Trigonal Li2HfBr6 from first principles

The starting structure is a calculated one, made by putting other elements into a structure from the Materials Project or the Crystallography Open Database and relaxing it with the learned potential PET-OMat.

HSE06+D3: hybrid DFT (VASP), gave the structure
r2SCAN+D3(BJ): meta-GGA DFT (our DFT code), relaxed for itself
PET-OMAD-S+D3(BJ): machine-learned potential, relaxed for itself

Computing times, on virtual CPUs of a shared AMD EPYC server
Method | k-points | One run
HSE06+D3 (VASP) | 3×3×3 | not given
r2SCAN+D3(BJ) (our DFT code) | 4×4×4 | 28 s on 1 CPU
MGGAC (VASP) | 4×4×4 | not given
r2SCAN+rVV10 (VASP) | 4×4×4 | not given
DD-r2SCANH (VASP) | 3×3×2 | not given
HSE06+BSE (VASP) | 5×5×4 | not given
PET-OMAD-S+D3(BJ) | n/a | under 1 s on 1 CPU
One run is the wall time to compute the 9-atom cell from scratch, at fixed geometry with those k-points, plus any analysis of its bands, orbitals and charges, which differs between methods. One run of DD-r2SCANH (VASP) leaves out the run for its permittivity. Semilocal runs correct the energies, forces and stresses of HSE06+D3 (VASP) for a coarse k-mesh, and a single run's time leaves them out. The time of a method with +BSE in its name includes its semilocal bands and screening, but not the run whose gap it borrows.

The formation energy's elemental references include the Br2 molecule. HSE06+D3 (VASP): In tests on layered crystals, this functional mostly had a layer's own lattice within 1%, but put the layers 2 to 3% too far apart. The HSE06+D3 k-mesh is coarse, which can put its gap about 0.05 eV off.

Trigonal, P-31m (No. 162), with a = 6.665 Å, c = 6.451 Å
Li 2c (1/3, 2/3, 0)
Br 6k (0, 0.3193, 0.233)
Hf 1a (0, 0, 0)

Li has 6 Br at 2.72 Å; Hf has 6 Br at 2.60 Å.

At 0 K, HSE06+D3 finds no imaginary vibration at the zone centre.

Property | Method and value
Band gap (eV) | HSE06+D3 gives 4.49, r2SCAN+D3(BJ) gives 3.62
Formation energy (eV/atom) | r2SCAN+D3(BJ) gives −1.876, PET-OMAD-S+D3(BJ) gives −1.742
Volume per atom (Å³) | HSE06+D3 gives 27.58, r2SCAN+D3(BJ) gives 26.58, PET-OMAD-S+D3(BJ) gives 24.21
Bulk modulus (GPa) | PET-OMAD-S+D3(BJ) gives 18
Harmonic-mean electron mass (m_e) | r2SCAN+D3(BJ) gives 2.403
Harmonic-mean hole mass (m_e) | r2SCAN+D3(BJ) gives 1.05

In HSE06+D3 the gap is indirect. Local-orbital LDA in the program SIESTA disagrees on the harmonic-mean hole mass, giving 0.70 m_e. The hybrid DD-r2SCANH in the program VASP disagrees on the band gap, giving 5.80 eV. Excitons were added by the Bethe-Salpeter equation (HSE06+BSE, in VASP), on r2SCAN bands moved rigidly to the gap of HSE06+D3. In tests, such excitons' binding energies lay 10 to 90% above those of published calculations. The ions are held still. In a polar crystal their screening weakens the real binding, at times severalfold if it is well under 1 eV. The equation's k-mesh and limited bands can put its refractive index 5% off, or 10% near the absorption edge. HSE06's gap is often 1 to 3 eV too narrow in a wide-gap crystal, and about 1 eV in a thin film, which puts the excitons too low by as much, and an index up to 15% too high. In HSE06+BSE, the lowest direct exciton's binding energy is 1.50 eV, the lowest bright exciton's energy is 3.28 eV and the mean refractive index at 589 nm is 2.09. The binding energy counts from the smallest direct gap, and that exciton is dark or weak.